Relaxed structures: Pt2CuAl

A uniaxial stress strained Pt2CuAl along [001]. Positive strain is tensile. The atoms and the rest of the lattice relaxed, so that the only stress is the imposed one.

Pt2CuAl (P4/mmm), +1.2% uniaxial strain along [001], relaxed in PBEsol (VASP):
{"group": "P4/mmm", "cell": {"a": 3.926, "c": 3.542}, "sites": [["Al", "1a", 0, 0, 0], ["Cu", "1c", 0.5, 0.5, 0], ["Pt", "2e", 0, 0.5, 0.5]]}

Pt2CuAl (P4/mmm), +2.4% uniaxial strain along [001], relaxed in PBEsol (VASP):
{"group": "P4/mmm", "cell": {"a": 3.91, "c": 3.584}, "sites": [["Al", "1a", 0, 0, 0], ["Cu", "1c", 0.5, 0.5, 0], ["Pt", "2e", 0, 0.5, 0.5]]}

Pt2CuAl (P4/mmm), +3.6% uniaxial strain along [001], relaxed in PBEsol (VASP):
{"group": "P4/mmm", "cell": {"a": 3.895, "c": 3.626}, "sites": [["Al", "1a", 0, 0, 0], ["Cu", "1c", 0.5, 0.5, 0], ["Pt", "2e", 0, 0.5, 0.5]]}

Pt2CuAl (P4/mmm), +3.6% uniaxial strain along [001], other dimensions held, relaxed in PBEsol (VASP):
{"group": "P4/mmm", "cell": {"a": 3.944, "c": 3.626}, "sites": [["Al", "1a", 0, 0, 0], ["Cu", "1c", 0.5, 0.5, 0], ["Pt", "2e", 0, 0.5, 0.5]]}
